SrNbSbO6 (P312)

This crystal was derived from SrSb2O6 (P-31m) by replacing 50% of the Sb by Nb in an ordered pattern.

How was it computed?
VASP relaxed the cell in r2SCAN, with PBE PAW potentials (O, Sr_sv, Nb_sv, Sb), a 520 eV cutoff, Gaussian smearing of 0.02 eV. That geometry also served for the hybrid HSE06 (VASP).

Computing times, on virtual CPUs of a shared Intel Xeon server
Method | k-points | One run
r2SCAN (VASP) | 5×5×4 | not given
rSCAN (GPAW) | 5×5×4 | 7.2 min on 2 CPUs
LMBJ (VASP) | 5×5×4 | not given
HSE06 (VASP) | 3×3×3 | not given
HSE03 (VASP) | 3×3×3 | not given
HSE06+BSE (VASP) | 6×6×5 | not given
One run is the wall time to compute the 9-atom cell from scratch, at fixed geometry with those k-points, plus any analysis of its bands, orbitals and charges, which differs between methods. The time of a method with +BSE in its name includes its semilocal bands and screening, but not the run whose gap it borrows.

Spin-orbit coupling is left out of the properties listed below, though the crystal holds Sb. For the thermal conductivity, force constants were fitted to randomly displaced supercells, with k-meshes of their own, for the phonons' Boltzmann equation with three-phonon, four-phonon and isotope scattering. The crystal is perfect, ordered and at its 0 K volume, and conduction and scattering by electrons are left out. With r2SCAN or PBEsol, half of about 90 measured crystals came within a fifth and nine in ten within a factor of 2, not counting the softest and most anharmonic, for which no value is given. Heat that tunnels between modes is added, by Wigner's formula. Where no program gave Born charges under r2SCAN, PBEsol's were used, which in eleven tests changed a value by up to 4%. A random alloy can conduct several times less than an ordered one, and tens of times less if its masses differ widely. A learned potential lacks long-range dipole forces, and is typically 10 to 25% from DFT.

Where are the atoms?
The crystal is trigonal (P312). Its primitive cell in JSON:
{"lattice_angstrom": [[5.3351, 0.0, 0.0], [-2.6676, 4.6204, 0.0], [0.0, 0.0, 5.3161]], "species": ["O", "O", "O", "O", "O", "O", "Sr", "Nb", "Sb"], "fractional": [[0.3826, 0.0012, 0.2934], [0.6187, 0.0012, 0.7066], [0.9988, 0.3813, 0.2934], [0.9988, 0.6174, 0.7066], [0.6187, 0.6174, 0.2934], [0.3826, 0.3813, 0.7066], [0.0, 0.0, 0.0], [0.3333, 0.6667, 0.5], [0.6667, 0.3333, 0.5]]}

What does the calculation predict?
Property | r2SCAN | HSE06
Band gap (eV) | 3.25 | 4.34
Formation energy (eV/atom) | −2.609 | n/a
Volume per atom (Å³) | 14.56 | n/a
Mean lattice thermal conductivity at 300 K (W/(m K)) | 5.12 | n/a

In r2SCAN the gap is indirect; the valence edge is mainly O p. Excitons were added by the Bethe-Salpeter equation (HSE06+BSE, in VASP), on PBEsol bands moved rigidly to the gap of HSE06. In tests, such excitons' binding energies lay up to 35% above those of published calculations. The ions are held still. In a polar crystal their screening weakens the real binding, at times severalfold if it is well under 1 eV. The equation's k-mesh and limited bands can put its refractive index 5% off, or 10% near the absorption edge. HSE06's gap is often 1 to 3 eV too narrow in a wide-gap crystal, and about 1 eV in a thin film, which puts the excitons too low by as much, and an index up to 15% too high. In HSE06+BSE, the lowest direct exciton's binding energy is 0.77 eV and the mean refractive index at 589 nm is 2.10. The binding energy counts from the smallest direct gap, and that exciton is dark or weak.

What is known of its stability?
At 0 K, r2SCAN finds no imaginary vibration at the zone centre.